Relaxed structures: MgYRh2Ge2

In MgYRh2Ge2, every Ge atom was replaced by Si, Ga or Sn. Each began in the structure of MgYRh2Ge2, and the atoms and the lattice relaxed within its symmetry.

MgYRh2Ge2 (P-3m1), relaxed in PBEsol (our DFT code):
{"group": "P-3m1", "cell": {"a": 4.237, "c": 6.581}, "sites": [["Ge", "2d", "1/3", "2/3", 0.7393], ["Mg", "1b", 0, 0, 0.5], ["Rh", "2d", "1/3", "2/3", 0.3537], ["Y", "1a", 0, 0, 0]]}

MgYRh2Ge2 (P-3m1), relaxed in LDA (VASP):
{"group": "P-3m1", "cell": {"a": 4.203, "c": 6.525}, "sites": [["Ge", "2d", "1/3", "2/3", 0.7405], ["Mg", "1b", 0, 0, 0.5], ["Rh", "2d", "1/3", "2/3", 0.3538], ["Y", "1a", 0, 0, 0]]}

MgYRh2Ge2 (P-3m1), relaxed in r2SCAN+SOC (our DFT code):
{"group": "P-3m1", "cell": {"a": 4.249, "c": 6.69}, "sites": [["Ge", "2d", "1/3", "2/3", 0.7355], ["Mg", "1b", 0, 0, 0.5], ["Rh", "2d", "1/3", "2/3", 0.3558], ["Y", "1a", 0, 0, 0]]}

MgYRh2Ge2 (P-3m1), relaxed in MS0 (VASP):
{"group": "P-3m1", "cell": {"a": 4.246, "c": 6.633}, "sites": [["Ge", "2d", "1/3", "2/3", 0.7363], ["Mg", "1b", 0, 0, 0.5], ["Rh", "2d", "1/3", "2/3", 0.355], ["Y", "1a", 0, 0, 0]]}

MgYRh2Ge2 (P-3m1), relaxed in HSE06 (our DFT code):
{"group": "P-3m1", "cell": {"a": 4.238, "c": 6.69}, "sites": [["Ge", "2d", "1/3", "2/3", 0.734], ["Mg", "1b", 0, 0, 0.5], ["Rh", "2d", "1/3", "2/3", 0.3574], ["Y", "1a", 0, 0, 0]]}

MgYRh2Si2 (P-3m1), relaxed in PBEsol (our DFT code):
{"group": "P-3m1", "cell": {"a": 4.168, "c": 6.552}, "sites": [["Mg", "1b", 0, 0, 0.5], ["Rh", "2d", "1/3", "2/3", 0.3534], ["Si", "2d", "1/3", "2/3", 0.7288], ["Y", "1a", 0, 0, 0]]}

MgYRh2Si2 (P-3m1), relaxed in LDA (VASP):
{"group": "P-3m1", "cell": {"a": 4.14, "c": 6.504}, "sites": [["Mg", "1b", 0, 0, 0.5], ["Rh", "2d", "1/3", "2/3", 0.3534], ["Si", "2d", "1/3", "2/3", 0.73], ["Y", "1a", 0, 0, 0]]}

MgYRh2Si2 (P-3m1), relaxed in r2SCAN+SOC (our DFT code):
{"group": "P-3m1", "cell": {"a": 4.18, "c": 6.652}, "sites": [["Mg", "1b", 0, 0, 0.5], ["Rh", "2d", "1/3", "2/3", 0.3554], ["Si", "2d", "1/3", "2/3", 0.7249], ["Y", "1a", 0, 0, 0]]}

MgYRh2Si2 (P-3m1), relaxed in MS0 (VASP):
{"group": "P-3m1", "cell": {"a": 4.181, "c": 6.635}, "sites": [["Mg", "1b", 0, 0, 0.5], ["Rh", "2d", "1/3", "2/3", 0.3564], ["Si", "2d", "1/3", "2/3", 0.7259], ["Y", "1a", 0, 0, 0]]}

MgYRh2Si2 (P-3m1), relaxed in HSE06 (our DFT code):
{"group": "P-3m1", "cell": {"a": 4.166, "c": 6.646}, "sites": [["Mg", "1b", 0, 0, 0.5], ["Rh", "2d", "1/3", "2/3", 0.3572], ["Si", "2d", "1/3", "2/3", 0.7242], ["Y", "1a", 0, 0, 0]]}

MgYRh2Ga2 (P-3m1), relaxed in PBEsol (our DFT code):
{"group": "P-3m1", "cell": {"a": 4.277, "c": 6.507}, "sites": [["Ga", "2d", "1/3", "2/3", 0.7296], ["Mg", "1b", 0, 0, 0.5], ["Rh", "2d", "1/3", "2/3", 0.3352], ["Y", "1a", 0, 0, 0]]}

MgYRh2Ga2 (P-3m1), relaxed in LDA (VASP):
{"group": "P-3m1", "cell": {"a": 4.238, "c": 6.449}, "sites": [["Ga", "2d", "1/3", "2/3", 0.7307], ["Mg", "1b", 0, 0, 0.5], ["Rh", "2d", "1/3", "2/3", 0.3358], ["Y", "1a", 0, 0, 0]]}

MgYRh2Ga2 (P-3m1), relaxed in r2SCAN+SOC (our DFT code):
{"group": "P-3m1", "cell": {"a": 4.287, "c": 6.623}, "sites": [["Ga", "2d", "1/3", "2/3", 0.7244], ["Mg", "1b", 0, 0, 0.5], ["Rh", "2d", "1/3", "2/3", 0.337], ["Y", "1a", 0, 0, 0]]}

MgYRh2Ga2 (P-3m1), relaxed in MS0 (VASP):
{"group": "P-3m1", "cell": {"a": 4.269, "c": 6.623}, "sites": [["Ga", "2d", "1/3", "2/3", 0.7271], ["Mg", "1b", 0, 0, 0.5], ["Rh", "2d", "1/3", "2/3", 0.3391], ["Y", "1a", 0, 0, 0]]}

MgYRh2Ga2 (P-3m1), relaxed in HSE06 (our DFT code):
{"group": "P-3m1", "cell": {"a": 4.286, "c": 6.628}, "sites": [["Ga", "2d", "1/3", "2/3", 0.7244], ["Mg", "1b", 0, 0, 0.5], ["Rh", "2d", "1/3", "2/3", 0.3392], ["Y", "1a", 0, 0, 0]]}

MgYRh2Sn2 (P-3m1), relaxed in PBEsol (our DFT code):
{"group": "P-3m1", "cell": {"a": 4.437, "c": 6.873}, "sites": [["Mg", "1b", 0, 0, 0.5], ["Rh", "2d", "1/3", "2/3", 0.3571], ["Sn", "2d", "1/3", "2/3", 0.7463], ["Y", "1a", 0, 0, 0]]}

MgYRh2Sn2 (P-3m1), relaxed in LDA (VASP):
{"group": "P-3m1", "cell": {"a": 4.398, "c": 6.817}, "sites": [["Mg", "1b", 0, 0, 0.5], ["Rh", "2d", "1/3", "2/3", 0.3577], ["Sn", "2d", "1/3", "2/3", 0.7475], ["Y", "1a", 0, 0, 0]]}

MgYRh2Sn2 (P-3m1), relaxed in r2SCAN+SOC (our DFT code):
{"group": "P-3m1", "cell": {"a": 4.449, "c": 7.02}, "sites": [["Mg", "1b", 0, 0, 0.5], ["Rh", "2d", "1/3", "2/3", 0.3599], ["Sn", "2d", "1/3", "2/3", 0.7417], ["Y", "1a", 0, 0, 0]]}

MgYRh2Sn2 (P-3m1), relaxed in MS0 (VASP):
{"group": "P-3m1", "cell": {"a": 4.442, "c": 6.935}, "sites": [["Mg", "1b", 0, 0, 0.5], ["Rh", "2d", "1/3", "2/3", 0.3577], ["Sn", "2d", "1/3", "2/3", 0.7422], ["Y", "1a", 0, 0, 0]]}

MgYRh2Sn2 (P-3m1), relaxed in HSE06 (our DFT code):
{"group": "P-3m1", "cell": {"a": 4.434, "c": 7.021}, "sites": [["Mg", "1b", 0, 0, 0.5], ["Rh", "2d", "1/3", "2/3", 0.3612], ["Sn", "2d", "1/3", "2/3", 0.7405], ["Y", "1a", 0, 0, 0]]}

MgYRh2Sn2 (P-3m1), held on the lattice of MgYRh2Ge2, relaxed in r2SCAN (our DFT code):
{"group": "P-3m1", "cell": {"a": 4.249, "c": 6.693}, "sites": [["Mg", "1b", 0, 0, 0.5], ["Rh", "2d", "1/3", "2/3", 0.3583], ["Sn", "2d", "1/3", "2/3", 0.7544], ["Y", "1a", 0, 0, 0]]}

MgYRh2Sn2 (P-3m1), held on the lattice of MgYRh2Ge2, relaxed in PBEsol (our DFT code):
{"group": "P-3m1", "cell": {"a": 4.237, "c": 6.581}, "sites": [["Mg", "1b", 0, 0, 0.5], ["Rh", "2d", "1/3", "2/3", 0.3564], ["Sn", "2d", "1/3", "2/3", 0.7589], ["Y", "1a", 0, 0, 0]]}

MgYRh2Sn2 (P-3m1), held on the lattice of MgYRh2Ge2, relaxed in LDA (VASP):
{"group": "P-3m1", "cell": {"a": 4.203, "c": 6.525}, "sites": [["Mg", "1b", 0, 0, 0.5], ["Rh", "2d", "1/3", "2/3", 0.3569], ["Sn", "2d", "1/3", "2/3", 0.7602], ["Y", "1a", 0, 0, 0]]}

MgYRh2Sn2 (P-3m1), held on the lattice of MgYRh2Ge2, relaxed in r2SCAN+SOC (our DFT code):
{"group": "P-3m1", "cell": {"a": 4.249, "c": 6.69}, "sites": [["Mg", "1b", 0, 0, 0.5], ["Rh", "2d", "1/3", "2/3", 0.3582], ["Sn", "2d", "1/3", "2/3", 0.7544], ["Y", "1a", 0, 0, 0]]}

MgYRh2Sn2 (P-3m1), held on the lattice of MgYRh2Ge2, relaxed in MS0 (VASP):
{"group": "P-3m1", "cell": {"a": 4.246, "c": 6.633}, "sites": [["Mg", "1b", 0, 0, 0.5], ["Rh", "2d", "1/3", "2/3", 0.3573], ["Sn", "2d", "1/3", "2/3", 0.7558], ["Y", "1a", 0, 0, 0]]}

MgYRh2Sn2 (P-3m1), held on the lattice of MgYRh2Ge2, relaxed in HSE06 (our DFT code):
{"group": "P-3m1", "cell": {"a": 4.238, "c": 6.691}, "sites": [["Mg", "1b", 0, 0, 0.5], ["Rh", "2d", "1/3", "2/3", 0.3595], ["Sn", "2d", "1/3", "2/3", 0.7543], ["Y", "1a", 0, 0, 0]]}
